Magnetic moments of Zr5Ni3B (P63/mcm)

The starting structure is that of Y5Si3C (P63/mcm), with Si replaced by Ni, Y replaced by Zr, and C replaced by B.

VASP relaxed the atoms and the lattice in PBE, with PBE PAW potentials (B, Ni_pv, Zr_sv), a 520 eV cutoff, Gaussian smearing of 0.1 eV and 4×4×5 k-points along the computed cell's own vectors. The spins are collinear and spin–orbit coupling is left out, so no moment has an orbital part. An atom's moment is the part within a sphere round it, so the atoms' moments needn't add up to the cell's.

Computing times, on virtual CPUs of a shared server
Method | k-points | Work | Runs | Total CPU time
PBE (VASP) | 4×4×5 | 1 cell of 18 atoms, relaxed | 5 | 3.7 h
A total includes any relaxation, mostly from another method's geometry, and further runs for band edges, spin states, other properties or references, whose cells and meshes can differ.

The PBE formation energy is against the pure elements, each relaxed by the same method, and has no fitted corrections. In a test on known compounds, such values lay typically 0.05 eV per atom from measured enthalpies, and over 0.18 in one case of ten. It doesn't show whether the crystal is stable against other compounds.

The crystal is hexagonal, P63/mcm (No. 193), with a = 7.975 Å, c = 5.487 Å. These and the sites are of the conventional cell, and the computed one has 18 atoms.

Element | Site | Position | Spin moment in PBE (μB)
B | 2b | 0, 0, 0 | 0.00
Ni | 6g | 0, 0.4111, 1/4 | 0.00
Zr | 4d | 1/3, 2/3, 0 | 0.00
Zr | 6g | 0, 0.2462, 3/4 | 0.00

Net spin moment of the 18-atom cell: PBE gives 0.00 μB
Formation energy: PBE gives −0.349 eV/atom
Volume: PBE gives 16.79 Å³ per atom

In PBE the state given has no atom with a moment of 0.1 μB or more, and no gap or one of under 0.1 eV. Its spins started with sizes of 1.5 μB on Ni. The crystal was first relaxed from a start with parallel spins, and two other patterns of signs were then tried at that geometry. Both ended with much the same moments as the first. An order that wasn't tried may lie lower. The relaxation kept the symmetry of the atoms and their starting spins. Any distortions of under 0.02 Å were then averaged out.